Crystal record: InGa3N2As2 (Fmm2)

This crystal was built from Ga2NAs (P-4m2; itself made from GaAs by substitution) by replacing 25% of the Ga by In in an ordered pattern.

How was it computed?
The geometry is from PBEsol (VASP, 520 eV cutoff) under symmetry constraints. Values from the machine-learned potential PET-OMat-S follow a separate relaxation.

Computing times, on virtual CPUs of a shared server
Method | k-points | One run
PBEsol (VASP) | 7×7×7 | 3 min on 1 CPU
PET-OMat-S | n/a | under 1 s on 1 CPU
One run is the wall time to compute the 8-atom cell from scratch, at fixed geometry with those k-points, plus any analysis of its bands, orbitals and charges, which differs between methods.

The density of states is a broadened average over interpolated bands, and can be 20% or more from the value at the Fermi level itself.

Where are the atoms?
data_InGa3N2As2
_symmetry_space_group_name_H-M 'Fmm2'
_symmetry_Int_Tables_number 42
_cell_length_a 7.19
_cell_length_b 7.444
_cell_length_c 10.449
_cell_angle_alpha 90
_cell_angle_beta 90
_cell_angle_gamma 90
loop_
_atom_site_label
_atom_site_fract_x
_atom_site_fract_y
_atom_site_fract_z
N1 0 0.2326 0.4955
In1 0 0 0.1002
Ga1 0 0 0.5913
Ga2 0.25 0.25 0.4003
As1 0.2687 0 0.2585

What is known of its stability?
At 0 K, PET-OMat-S finds no imaginary vibration in a supercell of 64 atoms.

What does the calculation predict?
Method | Formation energy (eV/atom) | Volume per atom (Å³) | Bulk modulus (GPa) | Density of states within 0.4 eV of E_F (states/eV per atom)
PBEsol | −0.086 | 17.48 | n/a | 0.15
PET-OMat-S | −0.067 | 18.28 | 86 | n/a

It has no band gap in PBEsol.